Relaxed structures: W2Se3S

The amount of Nb in W2Se3S was varied, by putting it in place of one W atom (site 1 of 3) in cells of 36 and 12 atoms. In each cell the atoms and the lattice relaxed.

Nb substituting for W (site 1 of 3) in W2Se3S (Cm), 8.33% Nb, relaxed in PBE+D3(BJ):
36
Lattice="0 -3.7508 -6.2352 0 7.5729 -6.2772 9.8051 -5.6619 0.021" pbc="T T T"
Se 4.911 -0.896 -10.829
Se 8.163 -0.896 -10.829
Se 3.276 1.942 -10.818
Se 3.26 0.026 -7.967
Se 4.907 2.84 -7.953
Se 1.641 2.856 -7.951
Se 0.009 5.687 -7.988
Se 4.874 -2.797 -7.944
Se 8.2 -2.797 -7.944
S 6.537 0.007 -7.77
S 9.799 -5.642 -7.749
W 1.626 -0.897 -6.259
W 4.888 -0.897 -6.259
W 8.185 -0.897 -6.259
W 0.011 1.899 -6.271
W 3.27 1.897 -6.264
W 6.537 1.88 -6.269
W 9.804 1.897 -6.264
W 1.642 4.765 -6.28
W 8.169 -6.579 -6.239
W 3.258 -3.763 -6.25
Nb 6.537 -3.765 -6.24
S 0.009 5.692 -4.77
S 6.537 -5.677 -4.715
S 3.259 0.031 -4.749
Se 1.634 -2.793 -4.574
Se 4.866 -2.779 -4.559
Se 8.207 -2.779 -4.559
Se 6.537 0.018 -4.561
Se 1.635 2.869 -4.595
Se 9.797 -5.631 -4.541
Se 8.167 -4.733 -1.675
Se 6.537 -1.921 -1.724
Se 1.627 0.945 -1.694
S 3.275 -1.891 -1.514
W 4.904 -2.828 -0.004

Nb substituting for W (site 1 of 3) in W2Se3S (Cm), 25% Nb, relaxed in PBE+D3(BJ):
12
Lattice="6.5789 0 0 3.2894 -5.6969 0.0178 0 -3.7776 -6.1921" pbc="T T T"
S 6.579 -5.704 -4.671
Se 3.289 -5.675 -4.508
Se 1.671 -2.806 -4.522
Se 4.907 -2.806 -4.522
Se 4.955 -4.741 -1.686
Se 8.203 -4.741 -1.686
Se 6.579 -1.921 -1.725
S 3.289 -1.909 -1.505
W 1.634 -2.83 -0.005
W 4.944 -2.83 -0.005
W 3.289 -0.018 -0.014
Nb 6.579 -0.017 -0.007
